Relaxed structures: Cu2InBTe2Se2

In Cu2InBTe2Se2, every B atom was replaced by Al or Ga. Each began in the structure of Cu2InBTe2Se2, and the atoms and the lattice relaxed within its symmetry.

Cu2InBTe2Se2 (P1), relaxed in r2SCAN+D4 (our DFT code):
8
Lattice="-2.793 2.8526 5.6088 2.8932 -2.8489 5.6577 2.7938 2.8499 -5.6069" pbc="T T T"
Te 4.21 1.177 -1.508
Cu 0.179 0.036 0.001
In 2.685 2.888 0.026
Se 1.205 1.465 1.637
Cu 2.851 0.089 2.842
B 0.014 2.716 2.817
Se -1.346 1.653 3.991
Te 1.73 1.389 7.199

Cu2InBTe2Se2 (P1), relaxed in HISS (our DFT code):
8
Lattice="-2.8076 2.8896 5.5747 2.928 -2.8564 5.6182 2.808 2.8571 -5.5579" pbc="T T T"
Te 4.2 1.169 -1.496
Cu 0.169 0.034 0
In 2.734 2.906 0.038
Se 1.207 1.529 1.621
Cu 2.878 0.112 2.828
B 0.017 2.749 2.806
Se -1.304 1.669 3.979
Te 1.753 1.377 7.166

Cu2InBTe2Se2 (P1), relaxed in LDA (CP2K):
8
Lattice="-2.7655 2.8185 5.5768 2.8638 -2.8222 5.6287 2.7667 2.8235 -5.5786" pbc="T T T"
Te 4.177 1.165 -1.506
Cu 0.19 0.037 0.001
In 2.649 2.854 0.023
Se 1.195 1.43 1.633
Cu 2.824 0.104 2.828
B 0.013 2.681 2.799
Se -1.348 1.634 3.964
Te 1.711 1.375 7.162

Cu2InAlTe2Se2 (P1), relaxed in PBEsol (our DFT code):
8
Lattice="-2.9054 2.9384 5.8564 2.9589 -2.9342 5.8822 2.9056 2.9345 -5.8543" pbc="T T T"
Se 1.345 4.478 -1.531
Cu 0.15 0.006 -0.002
In 2.805 2.932 0.017
Se 1.383 1.347 1.555
Cu 2.931 0.149 2.948
Al -0.005 2.791 2.936
Te 1.623 -1.554 4.338
Te 1.579 1.603 7.407

Cu2InAlTe2Se2 (P1), relaxed in r2SCAN (our DFT code):
8
Lattice="-2.9262 2.9628 5.893 2.9826 -2.9563 5.919 2.9265 2.9567 -5.8897" pbc="T T T"
Se 1.384 4.517 -1.544
Cu 0.146 0.005 -0.003
In 2.826 2.958 0.019
Se 1.389 1.387 1.568
Cu 2.953 0.143 2.967
Al -0.001 2.815 2.955
Te 1.612 -1.568 4.367
Te 1.595 1.593 7.455

Cu2InAlTe2Se2 (P1), relaxed in r2SCAN+D4 (our DFT code):
8
Lattice="-2.9144 2.9496 5.8706 2.9692 -2.944 5.8962 2.9148 2.9445 -5.8677" pbc="T T T"
Se 1.375 4.498 -1.539
Cu 0.147 0.006 -0.003
In 2.813 2.945 0.018
Se 1.384 1.378 1.562
Al -0.002 2.802 2.944
Cu 2.941 0.142 2.955
Te 1.607 -1.561 4.351
Te 1.588 1.588 7.425

Cu2InAlTe2Se2 (P1), relaxed in HISS (our DFT code):
8
Lattice="-2.9251 2.9782 5.8755 2.9953 -2.95 5.8973 2.9251 2.9501 -5.8613" pbc="T T T"
Te 4.502 1.386 -1.506
Cu 0.145 0.004 -0.002
In 2.841 2.964 0.027
Se 1.394 1.437 1.557
Cu 2.962 0.151 2.96
Al 0.003 2.827 2.951
Se -1.498 1.56 4.339
Te 1.597 1.568 7.433

Cu2InAlTe2Se2 (P1), relaxed in LDA (CP2K):
8
Lattice="-2.892 2.9224 5.8225 2.9429 -2.9199 5.8477 2.8922 2.9202 -5.8212" pbc="T T T"
Se 1.342 4.458 -1.526
Cu 0.16 0.005 -0.002
In 2.784 2.916 0.016
Se 1.374 1.342 1.549
Cu 2.916 0.156 2.93
Al -0.005 2.777 2.918
Te 1.606 -1.548 4.313
Te 1.57 1.584 7.363

Cu2InGaTe2Se2 (P1), relaxed in PBEsol (our DFT code):
8
Lattice="-2.9154 2.937 5.8747 2.9531 -2.9327 5.8924 2.9148 2.9321 -5.8724" pbc="T T T"
Se 1.333 4.467 -1.531
Cu 0.158 0.001 -0.001
In 2.799 2.925 0.012
Se 1.391 1.335 1.553
Ga -0.01 2.81 2.943
Cu 2.929 0.141 2.951
Te 1.628 -1.549 4.358
Te 1.564 1.614 7.411

Cu2InGaTe2Se2 (P1), relaxed in r2SCAN (our DFT code):
8
Lattice="-2.936 2.9618 5.9092 2.9776 -2.9544 5.9273 2.9359 2.9544 -5.9054" pbc="T T T"
Se 1.369 4.505 -1.541
In 2.821 2.951 0.014
Se 1.399 1.371 1.563
Cu 2.953 0.138 2.969
Ga -0.006 2.834 2.962
Te 1.619 -1.561 4.386
Cu -2.782 2.962 5.908
Te 1.58 1.606 7.456

Cu2InGaTe2Se2 (P1), relaxed in r2SCAN+D4 (our DFT code):
8
Lattice="-2.9234 2.948 5.8853 2.9635 -2.9415 5.9032 2.9233 2.9416 -5.8821" pbc="T T T"
Se 1.361 4.485 -1.536
In 2.807 2.938 0.014
Se 1.393 1.363 1.557
Ga -0.007 2.821 2.95
Cu 2.939 0.136 2.956
Te 1.614 -1.554 4.369
Cu -2.768 2.948 5.884
Te 1.573 1.6 7.424

Cu2InGaTe2Se2 (P1), relaxed in HISS (our DFT code):
8
Lattice="-2.9299 2.9765 5.886 2.9898 -2.946 5.9017 2.9296 2.9458 -5.8707" pbc="T T T"
Te 4.51 1.386 -1.502
In 2.834 2.958 0.025
Se 1.398 1.426 1.555
Cu 2.958 0.147 2.961
Ga 0.001 2.845 2.955
Se -1.513 1.553 4.35
Cu -2.778 2.975 5.884
Te 1.587 1.577 7.432

Cu2InGaTe2Se2 (P1), relaxed in LDA (CP2K):
8
Lattice="-2.9035 2.9217 5.8432 2.9378 -2.9198 5.8605 2.9029 2.9193 -5.8422" pbc="T T T"
Se 1.328 4.447 -1.524
Cu 0.166 0.001 -0.001
In 2.78 2.91 0.01
Se 1.386 1.328 1.544
Cu 2.916 0.148 2.935
Ga -0.01 2.793 2.926
Te 1.612 -1.541 4.336
Te 1.554 1.597 7.368
